Pd3Te4 (Fd-3m)

The starting structure is a calculated one from the Alexandria database (agm003289492).

Our DFT code relaxed the cell in r2SCAN, with our DFT code's soft PAW datasets, plane waves to 500 eV, Gaussian smearing of 0.1 eV. A copy was also relaxed with PBEsol (our DFT code), the machine-learned potential PET-OMAD-S and the hybrid HSE06 (our DFT code).

Computing times, on virtual CPUs of a shared AMD EPYC server
Method | k-points | One run
r2SCAN (our DFT code) | 5×5×5 | 66 s on 1 CPU
r2SCAN (VASP) | 5×5×5 | not given
PBEsol (our DFT code) | 5×5×5 | 35 s on 1 CPU
r2SCAN+SOC (our DFT code) | 5×5×5 | 2.7 min on 2 CPUs
HSE06 (our DFT code) | 5×5×5 | 68 s on 12 CPUs
HSE12s (our DFT code) | 5×5×5 | 62 s on 12 CPUs
PET-OMAD-S | n/a | under 1 s on 1 CPU
One run is the wall time to compute the 14-atom cell from scratch, at fixed geometry with those k-points, plus any analysis of its bands, orbitals and charges, which differs between methods.

HSE06 tends to make a metal's bands too wide and its moments too large, so a GGA is often nearer to measurement. The density of states is a broadened average over interpolated bands, and can be 20% or more from the value at the Fermi level itself. The k-mesh alone can make changes of about 3% in the density of states, so its trend here is hardly resolved.

The crystal is cubic (Fd-3m). Its primitive cell in fractional coordinates:
a, b, c = 7.955, 7.955, 7.955 Å; α, β, γ = 60°, 60°, 60°
Pd 0.75 0.75 0.75
Pd 0.5 0.5 0.5
Pd 0.125 0.125 0.125
Pd 0.625 0.125 0.125
Pd 0.125 0.125 0.625
Pd 0.125 0.625 0.125
Te 0.8847 0.8847 0.8847
Te 0.3653 0.3653 0.3653
Te 0.904 0.3653 0.3653
Te 0.346 0.8847 0.8847
Te 0.8847 0.8847 0.346
Te 0.3653 0.3653 0.904
Te 0.3653 0.904 0.3653
Te 0.8847 0.346 0.8847

At 0 K, PBEsol finds no imaginary vibration at the zone centre.

Property | r2SCAN | PBEsol | PET-OMAD-S | HSE06
Formation energy (eV/atom) | −0.335 | −0.319 | −0.294 | −0.422
Bulk modulus (GPa) | n/a | 87 | 84 | 82
Density of states within 0.4 eV of E_F (states/eV per atom) | 0.55 | 0.56 | n/a | 0.44